Relaxed structures: Ga3AlPAs3

Biaxial strain was applied to Ga3AlPAs3 in the (10-10) plane. Positive strain is tensile. Indices refer to the conventional cell of the ordered crystal (P3m1). The atoms and the rest of the lattice relaxed, so that the only stress is the imposed one.

Ga3AlPAs3 (P3m1), -1% biaxial strain in the (10-10) plane, relaxed in r2SCAN (VASP):
{"group": "Cm", "cell": {"a": 6.894, "b": 3.918, "c": 12.922, "beta": 90.01}, "sites": [["Al", "2a", 0.333, 0, 0.4992], ["As", "2a", 0.1645, 0.5, 0.5628], ["As", "2a", 0.3353, 0, 0.8161], ["As", "2a", 0.3356, 0, 0.3101], ["Ga", "2a", 0.1669, 0.5, 0.7517], ["Ga", "2a", 0.1672, 0.5, 0.2446], ["Ga", "2a", 0.3327, 0, 0.0053], ["P", "2a", 0.1648, 0.5, 0.0622]]}

Ga3AlPAs3 (P3m1), -1% biaxial strain in the (10-10) plane, relaxed in PBEsol (VASP):
{"group": "Cm", "cell": {"a": 6.891, "b": 3.915, "c": 12.903, "beta": 90.01}, "sites": [["Al", "2a", 0.333, 0, 0.4991], ["As", "2a", 0.1644, 0.5, 0.5633], ["As", "2a", 0.3353, 0, 0.8163], ["As", "2a", 0.3356, 0, 0.3095], ["Ga", "2a", 0.1668, 0.5, 0.7521], ["Ga", "2a", 0.1671, 0.5, 0.2442], ["Ga", "2a", 0.333, 0, 0.0057], ["P", "2a", 0.1649, 0.5, 0.062]]}

Ga3AlPAs3 (P3m1), +1% biaxial strain in the (10-10) plane, relaxed in r2SCAN (VASP):
{"group": "Cm", "cell": {"a": 6.819, "b": 3.998, "c": 13.183, "beta": 90.01}, "sites": [["Al", "2a", 0.3336, 0, 0.5013], ["As", "2a", 0.1687, 0.5, 0.4367], ["As", "2a", 0.3313, 0, 0.6897], ["As", "2a", 0.3314, 0, 0.1835], ["Ga", "2a", 0.1663, 0.5, 0.756], ["Ga", "2a", 0.1663, 0.5, 0.2486], ["Ga", "2a", 0.334, 0, 0.9951], ["P", "2a", 0.1685, 0.5, 0.9371]]}

Ga3AlPAs3 (P3m1), +1% biaxial strain in the (10-10) plane, relaxed in PBEsol (VASP):
{"group": "Cm", "cell": {"a": 6.81, "b": 3.994, "c": 13.164, "beta": 90.01}, "sites": [["Al", "2a", 0.1663, 0.5, 0.4985], ["As", "2a", 0.1687, 0.5, 0.8168], ["As", "2a", 0.1689, 0.5, 0.3098], ["As", "2a", 0.331, 0, 0.5638], ["Ga", "2a", 0.1661, 0.5, 0.0051], ["Ga", "2a", 0.3337, 0, 0.7516], ["Ga", "2a", 0.3338, 0, 0.2437], ["P", "2a", 0.3314, 0, 0.0626]]}

Ga3AlPAs3 (P3m1), +2% biaxial strain in the (10-10) plane, relaxed in r2SCAN (VASP):
{"group": "Cm", "cell": {"a": 6.785, "b": 4.037, "c": 13.314, "beta": 90.02}, "sites": [["Al", "2a", 0.3337, 0, 0.5015], ["As", "2a", 0.1705, 0.5, 0.4366], ["As", "2a", 0.3295, 0, 0.6895], ["As", "2a", 0.3297, 0, 0.1833], ["Ga", "2a", 0.166, 0.5, 0.7561], ["Ga", "2a", 0.1662, 0.5, 0.2489], ["Ga", "2a", 0.3344, 0, 0.9953], ["P", "2a", 0.1701, 0.5, 0.9368]]}

Ga3AlPAs3 (P3m1), +2% biaxial strain in the (10-10) plane, relaxed in PBEsol (VASP):
{"group": "Cm", "cell": {"a": 6.773, "b": 4.034, "c": 13.294, "beta": 90.02}, "sites": [["Al", "2a", 0.334, 0, 0.5017], ["As", "2a", 0.1711, 0.5, 0.436], ["As", "2a", 0.3292, 0, 0.69], ["As", "2a", 0.3293, 0, 0.183], ["Ga", "2a", 0.1659, 0.5, 0.7565], ["Ga", "2a", 0.166, 0.5, 0.2486], ["Ga", "2a", 0.3343, 0, 0.9951], ["P", "2a", 0.1702, 0.5, 0.9371]]}

Ga3AlPAs3 (P3m1), +2% biaxial strain in the (10-10) plane, other dimensions held, relaxed in r2SCAN (VASP):
{"group": "Cm", "cell": {"a": 6.855, "b": 4.037, "c": 13.314, "beta": 90.0}, "sites": [["Al", "2a", 0.1664, 0.5, 0.5013], ["As", "2a", 0.1688, 0.5, 0.6897], ["As", "2a", 0.1691, 0.5, 0.1835], ["As", "2a", 0.3309, 0, 0.4368], ["Ga", "2a", 0.1662, 0.5, 0.9951], ["Ga", "2a", 0.3335, 0, 0.7559], ["Ga", "2a", 0.3338, 0, 0.2487], ["P", "2a", 0.3313, 0, 0.9369]]}

Ga3AlPAs3 (P3m1), +2% biaxial strain in the (10-10) plane, other dimensions held, relaxed in PBEsol (VASP):
{"group": "Cm", "cell": {"a": 6.849, "b": 4.034, "c": 13.294, "beta": 90.0}, "sites": [["Al", "2a", 0.1664, 0.5, 0.5015], ["As", "2a", 0.169, 0.5, 0.1833], ["As", "2a", 0.1691, 0.5, 0.6902], ["As", "2a", 0.3307, 0, 0.4363], ["Ga", "2a", 0.1662, 0.5, 0.995], ["Ga", "2a", 0.3336, 0, 0.2484], ["Ga", "2a", 0.3337, 0, 0.7562], ["P", "2a", 0.3313, 0, 0.9372]]}
